Relaxed structures: AlN

A uniaxial stress strained AlN along [0001]. Positive strain is tensile. The atoms and the rest of the lattice relaxed, so that the only stress is the imposed one.

AlN (P63mc), relaxed in SCAN+rVV10 (VASP):
{"group": "P6_3mc", "cell": {"a": 3.099, "c": 4.962}, "sites": [["Al", "2b", "1/3", "2/3", 0.0017], ["N", "2b", "1/3", "2/3", 0.3833]]}

AlN (P63mc), -1% uniaxial strain along [0001], relaxed in r2SCAN (our DFT code):
{"group": "P6_3mc", "cell": {"a": 3.113, "c": 4.929}, "sites": [["Al", "2b", "1/3", "2/3", 0.0005], ["N", "2b", "1/3", "2/3", 0.3845]]}

AlN (P63mc), -1% uniaxial strain along [0001], relaxed in PBEsol+D3(BJ) (GPAW):
{"group": "P6_3mc", "cell": {"a": 3.112, "c": 4.913}, "sites": [["Al", "2b", "1/3", "2/3", 0], ["N", "2b", "1/3", "2/3", 0.385]]}

AlN (P63mc), -1% uniaxial strain along [0001], relaxed in SCAN+rVV10 (VASP):
{"group": "P6_3mc", "cell": {"a": 3.105, "c": 4.913}, "sites": [["Al", "2b", "1/3", "2/3", 0.0005], ["N", "2b", "1/3", "2/3", 0.3845]]}

AlN (P63mc), -1% uniaxial strain along [0001], relaxed in revTPSS (VASP):
{"group": "P6_3mc", "cell": {"a": 3.124, "c": 4.944}, "sites": [["Al", "2b", "1/3", "2/3", 0.0004], ["N", "2b", "1/3", "2/3", 0.3846]]}

AlN (P63mc), -1% uniaxial strain along [0001], relaxed in LDA (SIESTA):
{"group": "P6_3mc", "cell": {"a": 3.094, "c": 4.9}, "sites": [["Al", "2b", "1/3", "2/3", 0.0004], ["N", "2b", "1/3", "2/3", 0.3846]]}

AlN (P63mc), -0.5% uniaxial strain along [0001], relaxed in r2SCAN (our DFT code):
{"group": "P6_3mc", "cell": {"a": 3.11, "c": 4.954}, "sites": [["Al", "2b", "1/3", "2/3", 0.0011], ["N", "2b", "1/3", "2/3", 0.3839]]}

AlN (P63mc), -0.5% uniaxial strain along [0001], relaxed in PBEsol+D3(BJ) (GPAW):
{"group": "P6_3mc", "cell": {"a": 3.108, "c": 4.938}, "sites": [["Al", "2b", "1/3", "2/3", 0.0007], ["N", "2b", "1/3", "2/3", 0.3843]]}

AlN (P63mc), -0.5% uniaxial strain along [0001], relaxed in SCAN+rVV10 (VASP):
{"group": "P6_3mc", "cell": {"a": 3.102, "c": 4.937}, "sites": [["Al", "2b", "1/3", "2/3", 0.0011], ["N", "2b", "1/3", "2/3", 0.3839]]}

AlN (P63mc), -0.5% uniaxial strain along [0001], relaxed in revTPSS (VASP):
{"group": "P6_3mc", "cell": {"a": 3.12, "c": 4.969}, "sites": [["Al", "2b", "1/3", "2/3", 0.0011], ["N", "2b", "1/3", "2/3", 0.3839]]}

AlN (P63mc), -0.5% uniaxial strain along [0001], relaxed in LDA (SIESTA):
{"group": "P6_3mc", "cell": {"a": 3.09, "c": 4.924}, "sites": [["Al", "2b", "1/3", "2/3", 0.0011], ["N", "2b", "1/3", "2/3", 0.3839]]}

AlN (P63mc), +0.5% uniaxial strain along [0001], relaxed in r2SCAN (our DFT code):
{"group": "P6_3mc", "cell": {"a": 3.104, "c": 5.004}, "sites": [["Al", "2b", "1/3", "2/3", 0.0022], ["N", "2b", "1/3", "2/3", 0.3828]]}

AlN (P63mc), +0.5% uniaxial strain along [0001], relaxed in PBEsol+D3(BJ) (GPAW):
{"group": "P6_3mc", "cell": {"a": 3.101, "c": 4.988}, "sites": [["Al", "2b", "1/3", "2/3", 0.002], ["N", "2b", "1/3", "2/3", 0.383]]}

AlN (P63mc), +0.5% uniaxial strain along [0001], relaxed in SCAN+rVV10 (VASP):
{"group": "P6_3mc", "cell": {"a": 3.096, "c": 4.987}, "sites": [["Al", "2b", "1/3", "2/3", 0.0022], ["N", "2b", "1/3", "2/3", 0.3828]]}

AlN (P63mc), +0.5% uniaxial strain along [0001], relaxed in revTPSS (VASP):
{"group": "P6_3mc", "cell": {"a": 3.114, "c": 5.019}, "sites": [["Al", "2b", "1/3", "2/3", 0.0022], ["N", "2b", "1/3", "2/3", 0.3828]]}

AlN (P63mc), +0.5% uniaxial strain along [0001], relaxed in LDA (SIESTA):
{"group": "P6_3mc", "cell": {"a": 3.084, "c": 4.974}, "sites": [["Al", "2b", "1/3", "2/3", 0.0023], ["N", "2b", "1/3", "2/3", 0.3827]]}

AlN (P63mc), +1% uniaxial strain along [0001], relaxed in r2SCAN (our DFT code):
{"group": "P6_3mc", "cell": {"a": 3.101, "c": 5.029}, "sites": [["Al", "2b", "1/3", "2/3", 0.0027], ["N", "2b", "1/3", "2/3", 0.3823]]}

AlN (P63mc), +1% uniaxial strain along [0001], relaxed in PBEsol+D3(BJ) (GPAW):
{"group": "P6_3mc", "cell": {"a": 3.098, "c": 5.013}, "sites": [["Al", "2b", "1/3", "2/3", 0.0026], ["N", "2b", "1/3", "2/3", 0.3825]]}

AlN (P63mc), +1% uniaxial strain along [0001], relaxed in SCAN+rVV10 (VASP):
{"group": "P6_3mc", "cell": {"a": 3.093, "c": 5.012}, "sites": [["Al", "2b", "1/3", "2/3", 0.0028], ["N", "2b", "1/3", "2/3", 0.3822]]}

AlN (P63mc), +1% uniaxial strain along [0001], relaxed in revTPSS (VASP):
{"group": "P6_3mc", "cell": {"a": 3.111, "c": 5.044}, "sites": [["Al", "2b", "1/3", "2/3", 0.0028], ["N", "2b", "1/3", "2/3", 0.3822]]}

AlN (P63mc), +1% uniaxial strain along [0001], relaxed in LDA (SIESTA):
{"group": "P6_3mc", "cell": {"a": 3.081, "c": 4.999}, "sites": [["Al", "2b", "1/3", "2/3", 0.0028], ["N", "2b", "1/3", "2/3", 0.3822]]}

AlN (P63mc), +1% uniaxial strain along [0001], other dimensions held, relaxed in r2SCAN (our DFT code):
{"group": "P6_3mc", "cell": {"a": 3.107, "c": 5.029}, "sites": [["Al", "2b", "1/3", "2/3", 0.0026], ["N", "2b", "1/3", "2/3", 0.3824]]}

AlN (P63mc), +1% uniaxial strain along [0001], other dimensions held, relaxed in PBEsol+D3(BJ) (GPAW):
{"group": "P6_3mc", "cell": {"a": 3.104, "c": 5.013}, "sites": [["Al", "2b", "1/3", "2/3", 0.0024], ["N", "2b", "1/3", "2/3", 0.3826]]}

AlN (P63mc), +1% uniaxial strain along [0001], other dimensions held, relaxed in SCAN+rVV10 (VASP):
{"group": "P6_3mc", "cell": {"a": 3.099, "c": 5.012}, "sites": [["Al", "2b", "1/3", "2/3", 0.0026], ["N", "2b", "1/3", "2/3", 0.3824]]}

AlN (P63mc), +1% uniaxial strain along [0001], other dimensions held, relaxed in revTPSS (VASP):
{"group": "P6_3mc", "cell": {"a": 3.117, "c": 5.044}, "sites": [["Al", "2b", "1/3", "2/3", 0.0026], ["N", "2b", "1/3", "2/3", 0.3824]]}

AlN (P63mc), +1% uniaxial strain along [0001], other dimensions held, relaxed in LDA (SIESTA):
{"group": "P6_3mc", "cell": {"a": 3.087, "c": 4.999}, "sites": [["Al", "2b", "1/3", "2/3", 0.0027], ["N", "2b", "1/3", "2/3", 0.3823]]}
